Relaxed structures: CrB4

In CrB4, every Cr atom was replaced by V, Fe or Nb. Each began in the structure of CrB4, and the atoms and the lattice relaxed within its symmetry.

CrB4 (Immm), relaxed in MS-PBEl (VASP):
{"group": "Immm", "cell": {"a": 2.848, "b": 4.752, "c": 5.482}, "sites": [["B", "8l", 0, 0.1961, 0.3423], ["Cr", "2a", 0, 0, 0]]}

VB4 (Immm), relaxed in AM05 (VASP):
{"group": "Immm", "cell": {"a": 2.87, "b": 4.817, "c": 5.565}, "sites": [["B", "8l", 0, 0.1951, 0.3409], ["V", "2a", 0, 0, 0]]}

VB4 (Immm), relaxed in MS-PBEl (VASP):
{"group": "Immm", "cell": {"a": 2.902, "b": 4.871, "c": 5.576}, "sites": [["B", "8l", 0, 0.1956, 0.3404], ["V", "2a", 0, 0, 0]]}

FeB4 (Immm), unstable to distortion according to a learned potential, relaxed in r2SCAN (our DFT code):
{"group": "Immm", "cell": {"a": 3.038, "b": 4.515, "c": 5.256}, "sites": [["B", "8l", 0, 0.2115, 0.3406], ["Fe", "2a", 0, 0, 0]]}

FeB4 (Immm), unstable to distortion according to a learned potential, relaxed in PBEsol (our DFT code):
{"group": "Immm", "cell": {"a": 3.037, "b": 4.461, "c": 5.262}, "sites": [["B", "8l", 0, 0.2131, 0.3405], ["Fe", "2a", 0, 0, 0]]}

FeB4 (Immm), unstable to distortion according to a learned potential, relaxed in AM05 (VASP):
{"group": "Immm", "cell": {"a": 3.038, "b": 4.445, "c": 5.267}, "sites": [["B", "8l", 0, 0.2136, 0.3404], ["Fe", "2a", 0, 0, 0]]}

FeB4 (Immm), unstable to distortion according to a learned potential, relaxed in MS-PBEl (VASP):
{"group": "Immm", "cell": {"a": 3.044, "b": 4.535, "c": 5.274}, "sites": [["B", "8l", 0, 0.2138, 0.3404], ["Fe", "2a", 0, 0, 0]]}

FeB4 (Immm), unstable to distortion according to a learned potential, relaxed in HSE06 (our DFT code):
{"group": "Immm", "cell": {"a": 3.028, "b": 4.476, "c": 5.242}, "sites": [["B", "8l", 0, 0.2122, 0.341], ["Fe", "2a", 0, 0, 0]]}

NbB4 (Immm), relaxed in AM05 (VASP):
{"group": "Immm", "cell": {"a": 2.985, "b": 5.087, "c": 5.875}, "sites": [["B", "8l", 0, 0.1858, 0.3452], ["Nb", "2a", 0, 0, 0]]}

NbB4 (Immm), relaxed in MS-PBEl (VASP):
{"group": "Immm", "cell": {"a": 3.011, "b": 5.132, "c": 5.882}, "sites": [["B", "8l", 0, 0.1853, 0.345], ["Nb", "2a", 0, 0, 0]]}

NbB4 (Immm), held on the lattice of CrB4, relaxed in r2SCAN (our DFT code):
{"group": "Immm", "cell": {"a": 2.849, "b": 4.732, "c": 5.46}, "sites": [["B", "8l", 0, 0.1852, 0.3464], ["Nb", "2a", 0, 0, 0]]}

NbB4 (Immm), held on the lattice of CrB4, relaxed in PBEsol (our DFT code):
{"group": "Immm", "cell": {"a": 2.829, "b": 4.709, "c": 5.463}, "sites": [["B", "8l", 0, 0.1854, 0.3464], ["Nb", "2a", 0, 0, 0]]}

NbB4 (Immm), held on the lattice of CrB4, relaxed in AM05 (VASP):
{"group": "Immm", "cell": {"a": 2.823, "b": 4.7, "c": 5.464}, "sites": [["B", "8l", 0, 0.1856, 0.3462], ["Nb", "2a", 0, 0, 0]]}

NbB4 (Immm), held on the lattice of CrB4, relaxed in MS-PBEl (VASP):
{"group": "Immm", "cell": {"a": 2.848, "b": 4.752, "c": 5.482}, "sites": [["B", "8l", 0, 0.1854, 0.3459], ["Nb", "2a", 0, 0, 0]]}

NbB4 (Immm), held on the lattice of CrB4, relaxed in HSE06 (our DFT code):
{"group": "Immm", "cell": {"a": 2.823, "b": 4.7, "c": 5.452}, "sites": [["B", "8l", 0, 0.1847, 0.3466], ["Nb", "2a", 0, 0, 0]]}
